Relaxed structures: Nb2TiVSe8

Biaxial strain was applied to Nb2TiVSe8 in the (001) plane. Positive strain is tensile. Indices refer to the conventional cell of the ordered crystal (C2/m). The atoms and the rest of the lattice relaxed, so that the only stress is the imposed one.

Nb2TiVSe8 (C2/m), -0.75% biaxial strain in the (001) plane, spin-polarized, relaxed in PBEsol (GPAW):
{"group": "C2/m", "cell": {"a": 11.114, "b": 6.774, "c": 6.431, "beta": 90.58}, "sites": [["Nb", "4f", 0.25, 0.25, 0.5], ["Se", "4i", 0.1032, 0.5, 0.6489], ["Se", "4i", 0.1049, 0, 0.6551], ["Se", "8j", 0.1401, 0.2471, 0.1461], ["Ti", "2b", 0, 0.5, 0], ["V", "2a", 0, 0, 0]]}

Nb2TiVSe8 (C2/m), +0.75% biaxial strain in the (001) plane, spin-polarized, relaxed in PBEsol (GPAW):
{"group": "C2/m", "cell": {"a": 11.282, "b": 6.877, "c": 6.382, "beta": 90.62}, "sites": [["Nb", "4f", 0.25, 0.25, 0.5], ["Se", "4i", 0.1062, 0.5, 0.6493], ["Se", "4i", 0.1078, 0, 0.655], ["Se", "8j", 0.1371, 0.2472, 0.147], ["Ti", "2b", 0, 0.5, 0], ["V", "2a", 0, 0, 0]]}

Nb2TiVSe8 (C2/m), +1.5% biaxial strain in the (001) plane, spin-polarized, relaxed in PBEsol (GPAW):
{"group": "C2/m", "cell": {"a": 11.366, "b": 6.928, "c": 6.358, "beta": 90.64}, "sites": [["Nb", "4f", 0.25, 0.25, 0.5], ["Se", "4i", 0.1078, 0.5, 0.6496], ["Se", "4i", 0.1094, 0, 0.6553], ["Se", "8j", 0.1356, 0.2473, 0.1476], ["Ti", "2b", 0, 0.5, 0], ["V", "2a", 0, 0, 0]]}

Nb2TiVSe8 (C2/m), +1.5% biaxial strain in the (001) plane, other dimensions held, spin-polarized, relaxed in PBEsol (GPAW):
{"group": "C2/m", "cell": {"a": 11.366, "b": 6.928, "c": 6.406, "beta": 90.61}, "sites": [["Nb", "4f", 0.25, 0.25, 0.5], ["Se", "4i", 0.1083, 0.5, 0.6506], ["Se", "4i", 0.1102, 0, 0.6567], ["Se", "8j", 0.1351, 0.2474, 0.1491], ["Ti", "2b", 0, 0.5, 0], ["V", "2a", 0, 0, 0]]}
